Relaxed structures: WFe2Ni

In WFe2Ni, one W atom in 8 was replaced by Mn, Ta or Re. All runs used one cell of 32 atoms, in which the atoms and the lattice relaxed.

WFe2Ni (I-4m2), spin-polarized, relaxed in PBEsol:
{"group": "I-4m2", "cell": {"a": 3.612, "c": 7.125}, "sites": [["Fe", "2b", 0, 0, 0.5], ["Fe", "2c", 0, 0.5, 0.25], ["Ni", "2d", 0, 0.5, 0.75], ["W", "2a", 0, 0, 0]]}

Mn substituting for W in WFe2Ni (I-4m2), 1 in 8, spin-polarized, relaxed in PBEsol (doubtful):
{"group": "I-4m2", "cell": {"a": 7.197, "c": 14.223}, "sites": [["Fe", "2c", 0, 0.5, 0.25], ["Fe", "2d", 0, 0.5, 0.75], ["Fe", "4e", 0, 0, 0.2516], ["Fe", "8g", 0.2464, 0.2464, 0], ["Fe", "8i", 0, 0.2441, 0.123], ["Fe", "8i", 0, 0.2491, 0.6248], ["Mn", "2a", 0, 0, 0], ["Ni", "8i", 0, 0.2458, 0.8761], ["Ni", "8i", 0, 0.2523, 0.3757], ["W", "2b", 0, 0, 0.5], ["W", "4f", 0, 0.5, 0.5014], ["W", "8h", 0.2484, 0.2516, 0.25]]}

Ta substituting for W in WFe2Ni (I-4m2), 1 in 8, spin-polarized, relaxed in PBEsol:
{"group": "I-4m2", "cell": {"a": 7.233, "c": 14.286}, "sites": [["Fe", "2c", 0, 0.5, 0.25], ["Fe", "2d", 0, 0.5, 0.75], ["Fe", "4e", 0, 0, 0.2488], ["Fe", "8g", 0.2472, 0.2472, 0.5], ["Fe", "8i", 0, 0.25, 0.6254], ["Fe", "8i", 0, 0.2535, 0.1268], ["Ni", "8i", 0, 0.2488, 0.3745], ["Ni", "8i", 0, 0.2519, 0.8746], ["Ta", "2a", 0, 0, 0], ["W", "2b", 0, 0, 0.5], ["W", "4f", 0, 0.5, 0.0001], ["W", "8h", 0.2494, 0.2506, 0.75]]}

Re substituting for W in WFe2Ni (I-4m2), 1 in 8, spin-polarized, relaxed in PBEsol:
{"group": "I-4m2", "cell": {"a": 7.216, "c": 14.234}, "sites": [["Fe", "2c", 0, 0.5, 0.25], ["Fe", "2d", 0, 0.5, 0.75], ["Fe", "4e", 0, 0, 0.2511], ["Fe", "8g", 0.2482, 0.2482, 0], ["Fe", "8i", 0, 0.2473, 0.1237], ["Fe", "8i", 0, 0.2499, 0.6247], ["Ni", "8i", 0, 0.2489, 0.875], ["Ni", "8i", 0, 0.2511, 0.3753], ["Re", "2a", 0, 0, 0], ["W", "2b", 0, 0, 0.5], ["W", "4f", 0, 0.5, 0.5001], ["W", "8h", 0.2494, 0.2506, 0.25]]}
